Relaxed structures: ScTl2SbTe4

In ScTl2SbTe4, one Tl atom in 8 (site 1 of 2) was replaced by Cd, Hg or Pb. All runs used one cell of 32 atoms, in which the atoms and the lattice relaxed.

ScTl2SbTe4 (P2/m), relaxed in r2SCAN:
{"group": "P2/m", "cell": {"a": 7.601, "b": 4.358, "c": 8.397, "beta": 107.29}, "sites": [["Sb", "1g", 0.5, 0, 0.5], ["Sc", "1f", 0, 0.5, 0.5], ["Te", "2m", 0.2264, 0, 0.7044], ["Te", "2n", 0.2526, 0.5, 0.2904], ["Tl", "1a", 0, 0, 0], ["Tl", "1e", 0.5, 0.5, 0]]}

ScTl2SbTe4 (P2/m), relaxed in PBEsol:
{"group": "P2/m", "cell": {"a": 7.494, "b": 4.295, "c": 8.201, "beta": 107.45}, "sites": [["Sb", "1g", 0.5, 0, 0.5], ["Sc", "1f", 0, 0.5, 0.5], ["Te", "2m", 0.2273, 0, 0.7088], ["Te", "2n", 0.2502, 0.5, 0.2857], ["Tl", "1a", 0, 0, 0], ["Tl", "1e", 0.5, 0.5, 0]]}

ScTl2SbTe4 (P2/m), relaxed in r2SCAN+rVV10:
{"group": "P2/m", "cell": {"a": 7.549, "b": 4.327, "c": 8.312, "beta": 107.33}, "sites": [["Sb", "1g", 0.5, 0, 0.5], ["Sc", "1f", 0, 0.5, 0.5], ["Te", "2m", 0.2272, 0, 0.7069], ["Te", "2n", 0.2518, 0.5, 0.2877], ["Tl", "1a", 0, 0, 0], ["Tl", "1e", 0.5, 0.5, 0]]}

Cd substituting for Tl (site 1 of 2) in ScTl2SbTe4 (P2/m), 1 in 8, relaxed in r2SCAN:
{"group": "C2/m", "cell": {"a": 15.232, "b": 17.389, "c": 9.415, "beta": 123.05}, "sites": [["Cd", "2a", 0, 0, 0], ["Sb", "2c", 0, 0, 0.5], ["Sb", "2d", 0, 0.5, 0.5], ["Sb", "4h", 0, 0.2476, 0.5], ["Sc", "8j", 0.2486, 0.1249, 0.4964], ["Te", "4i", 0.2395, 0, 0.7038], ["Te", "4i", 0.2482, 0.5, 0.7198], ["Te", "8j", 0.0157, 0.1209, 0.277], ["Te", "8j", 0.0202, 0.3741, 0.2923], ["Te", "8j", 0.2394, 0.2487, 0.7046], ["Tl", "2b", 0, 0.5, 0], ["Tl", "4g", 0, 0.2499, 0], ["Tl", "8j", 0.2486, 0.3747, 0.9994]]}

Cd substituting for Tl (site 1 of 2) in ScTl2SbTe4 (P2/m), 1 in 8, relaxed in PBEsol:
{"group": "C2/m", "cell": {"a": 15.02, "b": 17.134, "c": 9.213, "beta": 123.27}, "sites": [["Cd", "2a", 0, 0, 0], ["Sb", "2c", 0, 0, 0.5], ["Sb", "2d", 0, 0.5, 0.5], ["Sb", "4h", 0, 0.246, 0.5], ["Sc", "8j", 0.2499, 0.1248, 0.499], ["Te", "4i", 0.2411, 0, 0.7095], ["Te", "4i", 0.2482, 0.5, 0.7198], ["Te", "8j", 0.0162, 0.1209, 0.2742], ["Te", "8j", 0.0181, 0.3738, 0.2864], ["Te", "8j", 0.2408, 0.2489, 0.7088], ["Tl", "2b", 0, 0.5, 0], ["Tl", "4g", 0, 0.2504, 0], ["Tl", "8j", 0.2495, 0.3748, 0.9988]]}

Cd substituting for Tl (site 1 of 2) in ScTl2SbTe4 (P2/m), 1 in 8, relaxed in r2SCAN+rVV10:
{"group": "C2/m", "cell": {"a": 15.143, "b": 17.261, "c": 9.328, "beta": 123.2}, "sites": [["Cd", "2a", 0, 0, 0], ["Sb", "2c", 0, 0, 0.5], ["Sb", "2d", 0, 0.5, 0.5], ["Sb", "4h", 0, 0.2473, 0.5], ["Sc", "8j", 0.2488, 0.1248, 0.4968], ["Te", "4i", 0.2403, 0, 0.7067], ["Te", "4i", 0.2487, 0.5, 0.7213], ["Te", "8j", 0.0151, 0.1208, 0.2743], ["Te", "8j", 0.0191, 0.374, 0.2893], ["Te", "8j", 0.2401, 0.2488, 0.7069], ["Tl", "2b", 0, 0.5, 0], ["Tl", "4g", 0, 0.2502, 0], ["Tl", "8j", 0.2485, 0.3745, 0.999]]}

Hg substituting for Tl (site 1 of 2) in ScTl2SbTe4 (P2/m), 1 in 8, relaxed in r2SCAN:
{"group": "C2/m", "cell": {"a": 15.209, "b": 17.354, "c": 9.444, "beta": 122.71}, "sites": [["Hg", "2a", 0, 0, 0], ["Sb", "2c", 0, 0, 0.5], ["Sb", "2d", 0, 0.5, 0.5], ["Sb", "4h", 0, 0.2461, 0.5], ["Sc", "8j", 0.2487, 0.3749, 0.4985], ["Te", "4i", 0.2391, 0, 0.7054], ["Te", "4i", 0.2413, 0.5, 0.7068], ["Te", "8j", 0.0182, 0.3744, 0.2881], ["Te", "8j", 0.019, 0.1236, 0.2863], ["Te", "8j", 0.239, 0.2494, 0.705], ["Tl", "2b", 0, 0.5, 0], ["Tl", "4g", 0, 0.2493, 0], ["Tl", "8j", 0.2483, 0.1238, 0.0015]]}

Hg substituting for Tl (site 1 of 2) in ScTl2SbTe4 (P2/m), 1 in 8, relaxed in PBEsol:
{"group": "C2/m", "cell": {"a": 15.002, "b": 17.094, "c": 9.242, "beta": 123.05}, "sites": [["Hg", "2a", 0, 0, 0], ["Sb", "2c", 0, 0, 0.5], ["Sb", "2d", 0, 0.5, 0.5], ["Sb", "4h", 0, 0.2455, 0.5], ["Sc", "8j", 0.2488, 0.375, 0.4989], ["Te", "4i", 0.2408, 0, 0.7098], ["Te", "4i", 0.244, 0.5, 0.7125], ["Te", "8j", 0.0171, 0.3741, 0.2842], ["Te", "8j", 0.0178, 0.1227, 0.28], ["Te", "8j", 0.2408, 0.2493, 0.7093], ["Tl", "2b", 0, 0.5, 0], ["Tl", "4g", 0, 0.2498, 0], ["Tl", "8j", 0.249, 0.1243, 0.0014]]}

Hg substituting for Tl (site 1 of 2) in ScTl2SbTe4 (P2/m), 1 in 8, relaxed in r2SCAN+rVV10:
{"group": "C2/m", "cell": {"a": 15.113, "b": 17.222, "c": 9.356, "beta": 122.87}, "sites": [["Hg", "2a", 0, 0, 0], ["Sb", "2c", 0, 0, 0.5], ["Sb", "2d", 0, 0.5, 0.5], ["Sb", "4h", 0, 0.246, 0.5], ["Sc", "8j", 0.2488, 0.375, 0.4989], ["Te", "4i", 0.24, 0, 0.7079], ["Te", "4i", 0.2425, 0.5, 0.7101], ["Te", "8j", 0.0173, 0.3743, 0.2856], ["Te", "8j", 0.018, 0.1232, 0.2828], ["Te", "8j", 0.2398, 0.2493, 0.7075], ["Tl", "2b", 0, 0.5, 0], ["Tl", "4g", 0, 0.2494, 0], ["Tl", "8j", 0.2486, 0.1241, 0.0013]]}

Pb substituting for Tl (site 1 of 2) in ScTl2SbTe4 (P2/m), 1 in 8, relaxed in r2SCAN:
{"group": "C2/m", "cell": {"a": 15.29, "b": 17.331, "c": 9.501, "beta": 123.06}, "sites": [["Pb", "2a", 0, 0, 0], ["Sb", "2c", 0, 0, 0.5], ["Sb", "2d", 0, 0.5, 0.5], ["Sb", "4h", 0, 0.2529, 0.5], ["Sc", "8j", 0.2471, 0.1248, 0.4947], ["Te", "4i", 0.2392, 0, 0.7018], ["Te", "4i", 0.2448, 0.5, 0.7163], ["Te", "8j", 0.0156, 0.1227, 0.2798], ["Te", "8j", 0.0203, 0.3754, 0.2922], ["Te", "8j", 0.2391, 0.2495, 0.7038], ["Tl", "2b", 0, 0.5, 0], ["Tl", "4g", 0, 0.2502, 0], ["Tl", "8j", 0.2485, 0.3743, 0.0017]]}

Pb substituting for Tl (site 1 of 2) in ScTl2SbTe4 (P2/m), 1 in 8, relaxed in PBEsol:
{"group": "C2/m", "cell": {"a": 15.085, "b": 17.042, "c": 9.333, "beta": 123.34}, "sites": [["Pb", "2a", 0, 0, 0], ["Sb", "2c", 0, 0, 0.5], ["Sb", "2d", 0, 0.5, 0.5], ["Sb", "4h", 0, 0.2523, 0.5], ["Sc", "8j", 0.2479, 0.1249, 0.4964], ["Te", "4i", 0.2409, 0, 0.7068], ["Te", "4i", 0.2451, 0.5, 0.718], ["Te", "8j", 0.0149, 0.1233, 0.2777], ["Te", "8j", 0.0187, 0.3755, 0.2867], ["Te", "8j", 0.2409, 0.2497, 0.7082], ["Tl", "2b", 0, 0.5, 0], ["Tl", "4g", 0, 0.2504, 0], ["Tl", "8j", 0.2484, 0.3743, 0.001]]}

Pb substituting for Tl (site 1 of 2) in ScTl2SbTe4 (P2/m), 1 in 8, relaxed in r2SCAN+rVV10:
{"group": "C2/m", "cell": {"a": 15.194, "b": 17.196, "c": 9.423, "beta": 123.15}, "sites": [["Pb", "2a", 0, 0, 0], ["Sb", "2c", 0, 0, 0.5], ["Sb", "2d", 0, 0.5, 0.5], ["Sb", "4h", 0, 0.2528, 0.5], ["Sc", "8j", 0.2473, 0.1248, 0.4953], ["Te", "4i", 0.24, 0, 0.7046], ["Te", "4i", 0.2453, 0.5, 0.718], ["Te", "8j", 0.0149, 0.1231, 0.2783], ["Te", "8j", 0.0194, 0.3755, 0.2895], ["Te", "8j", 0.2399, 0.2496, 0.7062], ["Tl", "2b", 0, 0.5, 0], ["Tl", "4g", 0, 0.2506, 0], ["Tl", "8j", 0.2483, 0.3742, 0.001]]}
